Relaxed structures: YNi2B2C

Films of YNi2B2C with (100) faces were cut to different thicknesses. Each has the bulk's composition, and bare surfaces. Indices refer to the conventional cell of the ordered crystal (I4/mmm). The in-plane lattice was held at the bulk's, and all atoms relaxed.

The (100) surface of YNi2B2C (I4/mmm), 3.5 Å film, relaxed in r2SCAN (VASP):
12
Lattice="3.5234 0 0 0 10.3839 0 0 0 14.7536" pbc="T T F"
C 1.762 5.192 6.442
Ni 0 2.714 6.6
B 1.762 3.731 6.578
B 1.762 6.653 6.578
Ni 0 7.67 6.6
Y 1.762 0 6.744
Y 0 5.192 8.01
B 0 1.461 8.175
Ni 1.762 2.478 8.153
Ni 1.762 7.906 8.153
B 0 8.923 8.175
C 0 0 8.312

The (100) surface of YNi2B2C (I4/mmm), 5.3 Å film, relaxed in r2SCAN (VASP):
18
Lattice="3.5234 0 0 0 10.3839 0 0 0 16.5071" pbc="T T F"
C 1.762 5.192 6.387
Y 1.762 0 6.587
Ni 0 2.7 6.603
B 1.762 3.76 6.597
B 1.762 6.624 6.597
Ni 0 7.684 6.603
C 0 0 8.254
B 0 1.518 8.254
Ni 1.762 2.588 8.254
Y 0 5.192 8.254
Ni 1.762 7.796 8.254
B 0 8.866 8.254
Y 1.762 0 9.92
Ni 0 2.7 9.904
B 1.762 3.76 9.91
B 1.762 6.624 9.91
Ni 0 7.684 9.904
C 1.762 5.192 10.12

The (100) surface of YNi2B2C (I4/mmm), 7.0 Å film, relaxed in r2SCAN (VASP):
24
Lattice="3.5234 0 0 0 10.3839 0 0 0 18.2607" pbc="T T F"
C 1.762 5.192 6.395
Y 1.762 0 6.619
Ni 0 2.711 6.602
B 1.762 3.751 6.583
B 1.762 6.633 6.583
Ni 0 7.673 6.602
C 0 0 8.2
B 0 1.512 8.235
Y 0 5.192 8.195
B 0 8.872 8.235
Ni 1.762 2.604 8.264
Ni 1.762 7.78 8.264
Ni 0 2.588 9.997
B 1.762 3.68 10.025
B 1.762 6.704 10.025
Ni 0 7.796 9.997
Y 1.762 0 10.066
C 1.762 5.192 10.061
Y 0 5.192 11.642
B 0 1.441 11.677
Ni 1.762 2.481 11.658
Ni 1.762 7.903 11.658
B 0 8.943 11.677
C 0 0 11.865
